Relaxed structures: Ge5Si7

A uniaxial stress strained Ge5Si7 along [1-100]. Positive strain is tensile. The atoms and the rest of the lattice relaxed, so that the only stress is the imposed one.

Ge5Si7 (P3m1), -2% uniaxial strain along [1-100], relaxed in PBEsol (GPAW):
{"group": "Cm", "cell": {"a": 6.617, "b": 3.925, "c": 19.362, "beta": 90.01}, "sites": [["Ge", "2a", 0.1683, 0.5, 0.1874], ["Ge", "2a", 0.1685, 0.5, 0.3148], ["Ge", "2a", 0.1685, 0.5, 0.974], ["Ge", "2a", 0.3314, 0, 0.0205], ["Ge", "2a", 0.3315, 0, 0.482], ["Si", "2a", 0.168, 0.5, 0.5252], ["Si", "2a", 0.1681, 0.5, 0.6473], ["Si", "2a", 0.1684, 0.5, 0.8495], ["Si", "2a", 0.3317, 0, 0.1448], ["Si", "2a", 0.3318, 0, 0.6873], ["Si", "2a", 0.332, 0, 0.8097], ["Si", "2a", 0.332, 0, 0.3574]]}

Ge5Si7 (P3m1), -1% uniaxial strain along [1-100], relaxed in PBEsol (GPAW):
{"group": "Cm", "cell": {"a": 6.685, "b": 3.913, "c": 19.344, "beta": 90.01}, "sites": [["Ge", "2a", 0.1675, 0.5, 0.1873], ["Ge", "2a", 0.1676, 0.5, 0.3149], ["Ge", "2a", 0.1676, 0.5, 0.9743], ["Ge", "2a", 0.3323, 0, 0.0204], ["Ge", "2a", 0.3324, 0, 0.4821], ["Si", "2a", 0.1674, 0.5, 0.525], ["Si", "2a", 0.1674, 0.5, 0.6473], ["Si", "2a", 0.1676, 0.5, 0.8495], ["Si", "2a", 0.3324, 0, 0.145], ["Si", "2a", 0.3325, 0, 0.6873], ["Si", "2a", 0.3326, 0, 0.3573], ["Si", "2a", 0.3327, 0, 0.8098]]}

Ge5Si7 (P3m1), +1% uniaxial strain along [1-100], relaxed in PBEsol (GPAW):
{"group": "Cm", "cell": {"a": 6.82, "b": 3.888, "c": 19.305, "beta": 90.0}, "sites": [["Ge", "2a", 0.1658, 0.5, 0.4822], ["Ge", "2a", 0.1659, 0.5, 0.0201], ["Ge", "2a", 0.334, 0, 0.9746], ["Ge", "2a", 0.334, 0, 0.187], ["Ge", "2a", 0.3341, 0, 0.3151], ["Si", "2a", 0.1661, 0.5, 0.1452], ["Si", "2a", 0.1661, 0.5, 0.6871], ["Si", "2a", 0.1661, 0.5, 0.357], ["Si", "2a", 0.1662, 0.5, 0.8101], ["Si", "2a", 0.3338, 0, 0.5247], ["Si", "2a", 0.3339, 0, 0.6474], ["Si", "2a", 0.334, 0, 0.8495]]}

Ge5Si7 (P3m1), +2% uniaxial strain along [1-100], relaxed in PBEsol (GPAW):
{"group": "Cm", "cell": {"a": 6.887, "b": 3.874, "c": 19.276, "beta": 90.01}, "sites": [["Ge", "2a", 0.1649, 0.5, 0.02], ["Ge", "2a", 0.165, 0.5, 0.4825], ["Ge", "2a", 0.3347, 0, 0.187], ["Ge", "2a", 0.3349, 0, 0.3153], ["Ge", "2a", 0.3349, 0, 0.9745], ["Si", "2a", 0.1651, 0.5, 0.1452], ["Si", "2a", 0.1654, 0.5, 0.6869], ["Si", "2a", 0.1654, 0.5, 0.357], ["Si", "2a", 0.1657, 0.5, 0.8101], ["Si", "2a", 0.3345, 0, 0.5248], ["Si", "2a", 0.3347, 0, 0.6476], ["Si", "2a", 0.3349, 0, 0.8491]]}

Ge5Si7 (P3m1), +2% uniaxial strain along [1-100], other dimensions held, relaxed in PBEsol (GPAW):
{"group": "Cm", "cell": {"a": 6.887, "b": 3.898, "c": 19.329, "beta": 90.0}, "sites": [["Ge", "2a", 0.1654, 0.5, 0.98], ["Ge", "2a", 0.1654, 0.5, 0.5176], ["Ge", "2a", 0.3343, 0, 0.8131], ["Ge", "2a", 0.3344, 0, 0.0253], ["Ge", "2a", 0.3344, 0, 0.6847], ["Si", "2a", 0.1656, 0.5, 0.8548], ["Si", "2a", 0.1658, 0.5, 0.6431], ["Si", "2a", 0.1658, 0.5, 0.313], ["Si", "2a", 0.1659, 0.5, 0.1899], ["Si", "2a", 0.3341, 0, 0.4753], ["Si", "2a", 0.3343, 0, 0.3524], ["Si", "2a", 0.3344, 0, 0.1508]]}
